Crystal record: Cu2TlBSe4 (I-4)

Cu2TlBSe4 was modelled from CuBSe2 (I-42d) by replacing 50% of the B by Tl in an ordered pattern.

r2SCAN: meta-GGA DFT (our DFT code), gave the structure
G0W0@r2SCAN: many-body GW (VASP), at the r2SCAN geometry
PBEsol: plane-wave DFT (our DFT code), relaxed for itself

Computing times, on virtual CPUs of a shared AMD EPYC server
Method | k-points | One run
r2SCAN (our DFT code) | 7×7×7 | 2.3 min on 1 CPU
r2SCAN (VASP) | 7×7×7 | not given
PBEsol (our DFT code) | 7×7×7 | 85 s on 1 CPU
TASK (VASP) | 7×7×7 | not given
mBJ (VASP) | 7×7×7 | not given
HSE06 (our DFT code) | 3×3×3 | 74 s on 1 CPU
r2SCAN0 (VASP) | 3×3×3 | not given
HSE06 (VASP) | 3×3×3 | not given
G0W0@r2SCAN (VASP) | 4×4×4 | not given
evGW@r2SCAN (VASP) | 3×3×3 | not given
One run is the wall time to compute the 8-atom cell from scratch, at fixed geometry with those k-points, plus any analysis of its bands, orbitals and charges, which differs between methods. Semilocal runs correct the energies, forces and stresses of HSE06 (our DFT code), r2SCAN0 (VASP) and HSE06 (VASP) for a coarse k-mesh, and a single run's time leaves them out.

The G0W0@r2SCAN gap is rough, as its basis and k-mesh aren't fully converged. Spin-orbit coupling is left out of the properties listed below, though the crystal holds Tl.

Property | Method and value
Band gap (eV) | r2SCAN gives 0.22, G0W0@r2SCAN gives 0.43, PBEsol gives 0.00
Formation energy (eV/atom) | r2SCAN gives −0.208, PBEsol gives −0.131
Volume per atom (Å³) | r2SCAN gives 21.08, PBEsol gives 20.59
Bulk modulus (GPa) | PBEsol gives 72

The r2SCAN gap is so narrow that the bands may be crossed or inverted. evGW@r2SCAN tends to overestimate gaps. The self-consistent evGW@r2SCAN in the program VASP gives a band gap of 0.41 eV. r2SCAN0 typically makes a semiconductor's gap 0.7 eV too wide. The hybrid r2SCAN0 in the program VASP disagrees on the band gap, giving 1.91 eV. The hybrid HSE06 in the program VASP disagrees on the band gap, giving 1.03 eV.

At 0 K, r2SCAN finds no imaginary vibration at the zone centre. Its r2SCAN energy of mixing from CuBSe2 and CuTlSe2 in the I-42d structure is +36 meV/atom.

The crystal is tetragonal (I-4). Its primitive cell in POSCAR format:
Cu2TlBSe4
1.0
-2.7681 2.7681 5.5035
2.7681 -2.7681 5.5035
2.7681 2.7681 -5.5035
Tl B Cu Se
1 1 2 4
Direct
0.25 0.75 0.5
0.5 0.5 0
0.75 0.25 0.5
0 0 0
0.6401 0.5943 0.444
0.4057 0.8496 0.0457
0.1504 0.1961 0.556
0.8039 0.3599 0.9543